Relaxed structures: LuAsO4

In LuAsO4, a fraction x of the Lu atoms was replaced by Sc. Every composition used one cell of 12 atoms with 2 of these sites, and the atoms and the lattice relaxed.

LuAsO4 (I41/a), relaxed in HSE06 (our DFT code):
{"group": "I4_1/a", "origin": 2, "cell": {"a": 4.941, "c": 11.069}, "sites": [["As", "4a", 0, 0.25, 0.125], ["Lu", "4b", 0, 0.25, 0.625], ["O", "16f", 0.1503, 0.4977, 0.7961]]}

LuAsO4 (I41/a), relaxed in optB88-vdW (VASP):
{"group": "I4_1/a", "origin": 2, "cell": {"a": 4.981, "c": 11.1}, "sites": [["As", "4a", 0, 0.25, 0.125], ["Lu", "4b", 0, 0.25, 0.625], ["O", "16f", 0.1546, 0.4947, 0.7948]]}

LuAsO4 (I41/a), relaxed in mBEEF (VASP):
{"group": "I4_1/a", "origin": 2, "cell": {"a": 4.942, "c": 11.099}, "sites": [["As", "4a", 0, 0.25, 0.125], ["Lu", "4b", 0, 0.25, 0.625], ["O", "16f", 0.151, 0.4957, 0.796]]}

LuScAs2O8 (I-4), relaxed in PBEsol (our DFT code):
{"group": "I-4", "cell": {"a": 4.865, "c": 10.83}, "sites": [["As", "2b", 0, 0, 0.5], ["As", "2d", 0, 0.5, 0.75], ["Lu", "2a", 0, 0, 0], ["O", "8g", 0.1557, 0.7436, 0.4175], ["O", "8g", 0.1647, 0.2425, 0.8288], ["Sc", "2c", 0, 0.5, 0.25]]}

LuScAs2O8 (I-4), relaxed in r2SCAN (our DFT code):
{"group": "I-4", "cell": {"a": 4.871, "c": 10.89}, "sites": [["As", "2b", 0, 0, 0.5], ["As", "2d", 0, 0.5, 0.75], ["Lu", "2a", 0, 0, 0], ["O", "8g", 0.1529, 0.7444, 0.4187], ["O", "8g", 0.1616, 0.2433, 0.8277], ["Sc", "2c", 0, 0.5, 0.25]]}

LuScAs2O8 (I-4), relaxed in optB88-vdW (VASP):
{"group": "I-4", "cell": {"a": 4.916, "c": 10.945}, "sites": [["As", "2b", 0, 0, 0.5], ["As", "2d", 0, 0.5, 0.75], ["Lu", "2a", 0, 0, 0], ["O", "8g", 0.156, 0.7425, 0.4176], ["O", "8g", 0.165, 0.2412, 0.8286], ["Sc", "2c", 0, 0.5, 0.25]]}

LuScAs2O8 (I-4), relaxed in mBEEF (VASP):
{"group": "I-4", "cell": {"a": 4.898, "c": 10.931}, "sites": [["As", "2b", 0, 0, 0.5], ["As", "2d", 0, 0.5, 0.75], ["Lu", "2a", 0, 0, 0], ["O", "8g", 0.152, 0.7441, 0.4192], ["O", "8g", 0.1593, 0.2433, 0.8279], ["Sc", "2c", 0, 0.5, 0.25]]}

ScAsO4 (I41/a), relaxed in HSE06 (our DFT code):
{"group": "I4_1/a", "origin": 2, "cell": {"a": 4.797, "c": 10.729}, "sites": [["As", "4a", 0, 0.25, 0.125], ["O", "16f", 0.1635, 0.4917, 0.7954], ["Sc", "4b", 0, 0.25, 0.625]]}

ScAsO4 (I41/a), relaxed in PBEsol (our DFT code):
{"group": "I4_1/a", "origin": 2, "cell": {"a": 4.798, "c": 10.664}, "sites": [["As", "4a", 0, 0.25, 0.125], ["O", "16f", 0.1665, 0.4902, 0.7938], ["Sc", "4b", 0, 0.25, 0.625]]}

ScAsO4 (I41/a), relaxed in r2SCAN (our DFT code):
{"group": "I4_1/a", "origin": 2, "cell": {"a": 4.804, "c": 10.735}, "sites": [["As", "4a", 0, 0.25, 0.125], ["O", "16f", 0.1635, 0.491, 0.7952], ["Sc", "4b", 0, 0.25, 0.625]]}

ScAsO4 (I41/a), relaxed in mBEEF (VASP):
{"group": "I4_1/a", "origin": 2, "cell": {"a": 4.844, "c": 10.801}, "sites": [["As", "4a", 0, 0.25, 0.125], ["O", "16f", 0.1605, 0.4914, 0.7952], ["Sc", "4b", 0, 0.25, 0.625]]}

ScAsO4 (I41/a), relaxed in optB88-vdW (SIESTA):
{"group": "I4_1/a", "origin": 2, "cell": {"a": 4.863, "c": 10.787}, "sites": [["As", "4a", 0, 0.25, 0.125], ["O", "16f", 0.1695, 0.4875, 0.7928], ["Sc", "4b", 0, 0.25, 0.625]]}
